Orthorhombic IrHf2NbO8 from first principles

This crystal was derived from TiHf2NbO8 (Cmm2; itself made from TiO2 by substitution) by replacing Ti by Ir.

How was it computed?
LDA: plane-wave DFT (VASP), gave the structure
HSE06: hybrid DFT (VASP), at the LDA geometry
MACE-MPA-0: machine-learned potential, relaxed for itself
r2SCAN: meta-GGA DFT (VASP), at the LDA geometry

Computing times, on virtual CPUs of a shared server
Method | k-points | One run
LDA (VASP) | 7×7×6 | 2.3 min on 2 CPUs
r2SCAN (VASP) | 7×7×6 | 3 min on 4 CPUs
HSE06 (VASP) | 4×4×3 | 8 min on 16 CPUs
MACE-MPA-0 | n/a | under 1 s on 1 CPU
One run is the wall time to compute the 12-atom cell from scratch, at fixed geometry with those k-points, plus any analysis of its bands, orbitals and charges, which differs between methods.

Spin-orbit coupling is left out of the properties listed below, though the crystal holds Ir.

Where are the atoms?
{"space_group": "Cmm2 (No. 35)", "abc_angstrom": [6.68, 6.72, 6.194], "angles": [90, 90, 90], "sites": [["O", "4d", 0.3077, 0, 0.2578], ["O", "4e", 0, 0.1974, 0.9969], ["O", "4d", 0.3007, 0, 0.736], ["O", "4e", 0, 0.2043, 0.5006], ["Ir", "2a", 0, 0, 0.7468], ["Nb", "2b", 0, 0.5, 0.5128], ["Hf", "2b", 0, 0.5, 0.0051], ["Hf", "2a", 0, 0, 0.2527]]}

Hf has 6 O at 2.02 to 2.13 Å; Nb has 6 O at 1.92 to 2.04 Å; Ir has 6 O at 2.01 to 2.05 Å.

What does the calculation predict?
Property | Method and value
Band gap (eV) | LDA gives 0.33, HSE06 gives 1.82, r2SCAN gives 0.74
Formation energy (eV/atom) | LDA gives −3.004
Volume per atom (Å³) | LDA gives 11.58, MACE-MPA-0 gives 12.31
Bulk modulus (GPa) | MACE-MPA-0 gives 214
Harmonic-mean hole mass (m_e) | LDA gives 1.37

In LDA the gap is indirect; the valence edge is mainly Ir d and O p.

What is known of its stability?
At 0 K, MACE-MPA-0 finds no imaginary vibration in a supercell of 48 atoms.